Relaxed structures: HfTi3Si2Ge2

A uniaxial stress strained HfTi3Si2Ge2 along [100]. Positive strain is tensile. Indices refer to the conventional cell of the ordered crystal (Pm). The atoms and the rest of the lattice relaxed, so that the only stress is the imposed one.

HfTi3Si2Ge2 (Pm), relaxed in PBE (VASP):
{"group": "Pm", "cell": {"a": 5.146, "b": 3.735, "c": 6.728, "beta": 90.35}, "sites": [["Ge", "1a", 0.5511, 0, 0.207], ["Ge", "1b", 0.0469, 0.5, 0.7854], ["Hf", "1a", 0.0668, 0, 0.0764], ["Si", "1a", 0.3572, 0, 0.7], ["Si", "1b", 0.8482, 0.5, 0.308], ["Ti", "1a", 0.8275, 0, 0.5704], ["Ti", "1b", 0.3279, 0.5, 0.4304], ["Ti", "1b", 0.5684, 0.5, 0.9224]]}

HfTi3Si2Ge2 (Pm), relaxed in r2SCAN (VASP):
{"group": "Pm", "cell": {"a": 5.123, "b": 3.717, "c": 6.702, "beta": 90.32}, "sites": [["Ge", "1a", 0.5516, 0, 0.2068], ["Ge", "1b", 0.0473, 0.5, 0.7859], ["Hf", "1a", 0.0676, 0, 0.0767], ["Si", "1a", 0.3561, 0, 0.7], ["Si", "1b", 0.8473, 0.5, 0.3074], ["Ti", "1a", 0.8278, 0, 0.5705], ["Ti", "1b", 0.3278, 0.5, 0.4301], ["Ti", "1b", 0.5685, 0.5, 0.9225]]}

HfTi3Si2Ge2 (Pm), -1.2% uniaxial strain along [100], relaxed in PBE (VASP):
{"group": "Pm", "cell": {"a": 5.084, "b": 3.746, "c": 6.749, "beta": 90.39}, "sites": [["Ge", "1a", 0.5498, 0, 0.2084], ["Ge", "1b", 0.0461, 0.5, 0.7847], ["Hf", "1a", 0.0652, 0, 0.0741], ["Si", "1a", 0.3581, 0, 0.7008], ["Si", "1b", 0.8489, 0.5, 0.3069], ["Ti", "1a", 0.8295, 0, 0.5685], ["Ti", "1b", 0.3292, 0.5, 0.432], ["Ti", "1b", 0.5672, 0.5, 0.9246]]}

HfTi3Si2Ge2 (Pm), -1.2% uniaxial strain along [100], relaxed in r2SCAN (VASP):
{"group": "Pm", "cell": {"a": 5.062, "b": 3.727, "c": 6.724, "beta": 90.36}, "sites": [["Ge", "1a", 0.5504, 0, 0.2082], ["Ge", "1b", 0.0465, 0.5, 0.7852], ["Hf", "1a", 0.0661, 0, 0.0744], ["Si", "1a", 0.357, 0, 0.7008], ["Si", "1b", 0.8482, 0.5, 0.3064], ["Ti", "1a", 0.8295, 0, 0.5687], ["Ti", "1b", 0.3289, 0.5, 0.4318], ["Ti", "1b", 0.5674, 0.5, 0.9245]]}

HfTi3Si2Ge2 (Pm), -2.4% uniaxial strain along [100], relaxed in PBE (VASP):
{"group": "Pm", "cell": {"a": 5.022, "b": 3.754, "c": 6.776, "beta": 90.4}, "sites": [["Ge", "1a", 0.5484, 0, 0.2103], ["Ge", "1b", 0.0447, 0.5, 0.7837], ["Hf", "1a", 0.0637, 0, 0.0713], ["Si", "1a", 0.3594, 0, 0.7019], ["Si", "1b", 0.8501, 0.5, 0.3055], ["Ti", "1a", 0.8314, 0, 0.5663], ["Ti", "1b", 0.3304, 0.5, 0.4341], ["Ti", "1b", 0.5659, 0.5, 0.9271]]}

HfTi3Si2Ge2 (Pm), -2.4% uniaxial strain along [100], relaxed in r2SCAN (VASP):
{"group": "Pm", "cell": {"a": 5.0, "b": 3.736, "c": 6.75, "beta": 90.37}, "sites": [["Ge", "1a", 0.5491, 0, 0.21], ["Ge", "1b", 0.0451, 0.5, 0.7842], ["Hf", "1a", 0.0647, 0, 0.0717], ["Si", "1a", 0.3582, 0, 0.7018], ["Si", "1b", 0.8493, 0.5, 0.305], ["Ti", "1a", 0.8313, 0, 0.5666], ["Ti", "1b", 0.3301, 0.5, 0.4337], ["Ti", "1b", 0.5662, 0.5, 0.927]]}

HfTi3Si2Ge2 (Pm), -3.6% uniaxial strain along [100], relaxed in PBE (VASP):
{"group": "Pm", "cell": {"a": 4.96, "b": 3.763, "c": 6.807, "beta": 90.42}, "sites": [["Ge", "1a", 0.5468, 0, 0.2123], ["Ge", "1b", 0.0432, 0.5, 0.7825], ["Hf", "1a", 0.0622, 0, 0.0682], ["Si", "1a", 0.3608, 0, 0.7031], ["Si", "1b", 0.8512, 0.5, 0.3038], ["Ti", "1a", 0.8335, 0, 0.5638], ["Ti", "1b", 0.3318, 0.5, 0.4363], ["Ti", "1b", 0.5646, 0.5, 0.9299]]}

HfTi3Si2Ge2 (Pm), -3.6% uniaxial strain along [100], relaxed in r2SCAN (VASP):
{"group": "Pm", "cell": {"a": 4.939, "b": 3.745, "c": 6.78, "beta": 90.4}, "sites": [["Ge", "1a", 0.5473, 0, 0.2119], ["Ge", "1b", 0.0438, 0.5, 0.7831], ["Hf", "1a", 0.063, 0, 0.0686], ["Si", "1a", 0.3597, 0, 0.7031], ["Si", "1b", 0.8503, 0.5, 0.3034], ["Ti", "1a", 0.8334, 0, 0.5642], ["Ti", "1b", 0.3314, 0.5, 0.4359], ["Ti", "1b", 0.5652, 0.5, 0.9299]]}

HfTi3Si2Ge2 (Pm), -3.6% uniaxial strain along [100], other dimensions held, relaxed in PBE (VASP):
{"group": "Pm", "cell": {"a": 4.96, "b": 3.736, "c": 6.727, "beta": 90.34}, "sites": [["Ge", "1a", 0.5478, 0, 0.2114], ["Ge", "1b", 0.0442, 0.5, 0.7828], ["Hf", "1a", 0.0632, 0, 0.07], ["Si", "1a", 0.36, 0, 0.7025], ["Si", "1b", 0.8502, 0.5, 0.3048], ["Ti", "1a", 0.8324, 0, 0.5655], ["Ti", "1b", 0.331, 0.5, 0.4347], ["Ti", "1b", 0.5653, 0.5, 0.9284]]}

HfTi3Si2Ge2 (Pm), -3.6% uniaxial strain along [100], other dimensions held, relaxed in r2SCAN (VASP):
{"group": "Pm", "cell": {"a": 4.939, "b": 3.717, "c": 6.702, "beta": 90.32}, "sites": [["Ge", "1a", 0.5481, 0, 0.2112], ["Ge", "1b", 0.0446, 0.5, 0.7833], ["Hf", "1a", 0.0639, 0, 0.0703], ["Si", "1a", 0.359, 0, 0.7026], ["Si", "1b", 0.8494, 0.5, 0.3043], ["Ti", "1a", 0.8324, 0, 0.5656], ["Ti", "1b", 0.3307, 0.5, 0.4346], ["Ti", "1b", 0.5658, 0.5, 0.9283]]}
